Computed properties of Ag2Mn3VO8 (R-3m)

Ag2Mn3VO8 was built from Li2Mn3VO8 (R-3m) by replacing Li by Ag.

VASP relaxed the cell in PBEsol, with PBE PAW potentials (O, V_sv, Mn_pv, Ag), a 520 eV cutoff, Gaussian smearing of 0.1 eV. That geometry also served for PBE+U (GPAW; U = 3.9 eV on Mn 3d, U = 3.25 eV on V 3d). A copy was also relaxed with the machine-learned potential PET-OMat-S.

Computing times, on virtual CPUs of a shared server
Method | k-points | One run
PBEsol (VASP) | 7×7×7 | not given
PBE+U (GPAW) | 7×7×7 | 6.5 min on 8 CPUs
r2SCAN (VASP) | 7×7×7 | not given
PET-OMat-S | n/a | under 1 s on 1 CPU
One run is the wall time to compute the 14-atom cell from scratch, at fixed geometry with those k-points, plus any analysis of its bands, orbitals and charges, which differs between methods.

A machine-learned potential finds that this structure, once disturbed, distorts and gains at least 21 meV per atom. The density of states is a broadened average over interpolated bands, and can be 20% or more from the value at the Fermi level itself. PBEsol often misses the gap of magnetic compounds like this one. The formation energy's elemental references include antiferromagnetic fcc Mn. Bulk Ag2Mn3VO8 was computed with parallel spins. At its relaxed geometry under PBEsol, one antiparallel start ends within 15 meV per magnetic atom, so the true order is left open.

Property | Method and value
Formation energy (eV/atom) | PBEsol gives −1.467
Spin moment per atom (μB) | PBEsol gives 0.73, PBE+U gives 0.86
Volume per atom (Å³) | PBEsol gives 10.95, PET-OMat-S gives 12.22
Density of states within 0.4 eV of E_F (states/eV per atom) | PBEsol gives 0.52, PBE+U gives 0.19

It has no band gap in PBEsol, and the states at the Fermi level are mainly Mn d and V d.

At 0 K, PET-OMat-S finds it unstable, with imaginary vibration at the zone centre (down to 431i cm⁻¹).

data_Ag2Mn3VO8
_symmetry_space_group_name_H-M 'R-3m'
_symmetry_Int_Tables_number 166
_cell_length_a 5.951
_cell_length_b 5.951
_cell_length_c 14.995
_cell_angle_alpha 90
_cell_angle_beta 90
_cell_angle_gamma 120
loop_
_atom_site_label
_atom_site_fract_x
_atom_site_fract_y
_atom_site_fract_z
Ag1 0 0 0.1295
O1 0 0 0.2713
O2 0.1938 0.3877 0.0742
V1 0 0 0.5
Mn1 0 0.5 0